Ta2NbWAg2 (Cmmm)

This crystal was modelled from Ta2NbWRu2 (P2/m; itself made from TaRu by substitution) by replacing Ru by Ag.

The geometry is from r2SCAN (500 eV cutoff) under symmetry constraints. Values from the hybrid HSE06 follow a separate relaxation.

Computing times, on virtual CPUs of a shared AMD EPYC server
Method | k-points | One run
r2SCAN | 8×11×8 | 82 s on 1 CPU
r2SCAN+SOC | 8×11×8 | 81 s on 2 CPUs
HSE12s | 7×9×7 | 47 s on 6 CPUs
HSE06 | 7×9×7 | 47 s on 6 CPUs
One run is the wall time to compute the 6-atom cell from scratch, at fixed geometry with those k-points, plus any analysis of its bands, orbitals and charges, which differs between methods.

The plasma energy is the unscreened one, from the bands' slopes on the Fermi surface, which was sampled on a fine grid of its own, and not on the k-mesh. It is not the plasmon's energy, which is shifted by transitions between bands. Among metals that have been measured, Drude fits to optical data mostly come within 10% of such values for simple and noble metals. They are up to about 40% lower for transition metals and their compounds, and lower still for strongly correlated ones. The mean over directions is a root mean square. Spin-orbit coupling can matter with Ta and W: in tests on metals with 5d elements, it lowered the plasma energy by 5% typically and 17% at most. The product ρλ of resistivity and mean free path follows from the Fermi surface alone, which was sampled on a fine grid of its own, and not on the k-mesh. It assumes one mean free path λ for all electrons, and gives neither ρ nor λ by itself. The smaller it is, the less resistivity a thin film's or wire's surfaces add. As a guide to real films it is rough: among metals that have been measured, fits to resistivity against thickness match it for some, and are larger for most, at times tenfold. The mean over directions is a harmonic one. Spin-orbit coupling can matter with Ta and W: in tests on W and Pt, it raised ρλ by 10 to 25%. HSE06 tends to make a metal's bands too wide and its moments too large, so a GGA is often nearer to measurement.

The crystal is orthorhombic (Cmmm). Its primitive cell in extended XYZ format, in Å:
6
Lattice="4.64 0 -0.2642 0 3.2384 0 -1.9225 0 7.1136" pbc="T T T"
Nb 2.32 1.619 -0.132
Ag 0.254 0 4.463
Ag 2.463 0 2.387
Ta 2.598 1.619 4.758
Ta 0.119 1.619 2.092
W 0 0 0

At 0 K, HSE06 finds no imaginary vibration at the zone centre, though the machine-learned potential MACE-MPA-0 finds it unstable, with imaginary vibration at the zone centre (down to 27i cm⁻¹). In r2SCAN it is unstable against its elements.

Method | Formation energy (eV/atom) | Volume per atom (Å³) | Drude plasma energy (mean over directions), in eV | Resistivity times mean free path, ρλ (mean over directions), in 10⁻¹⁶ Ω m²
r2SCAN | 0.322 | 17.54 | 3.52 | 16.3
HSE06 | 0.326 | 17.61 | n/a | n/a

It has no band gap in r2SCAN. It has none in HSE12s or HSE06 either.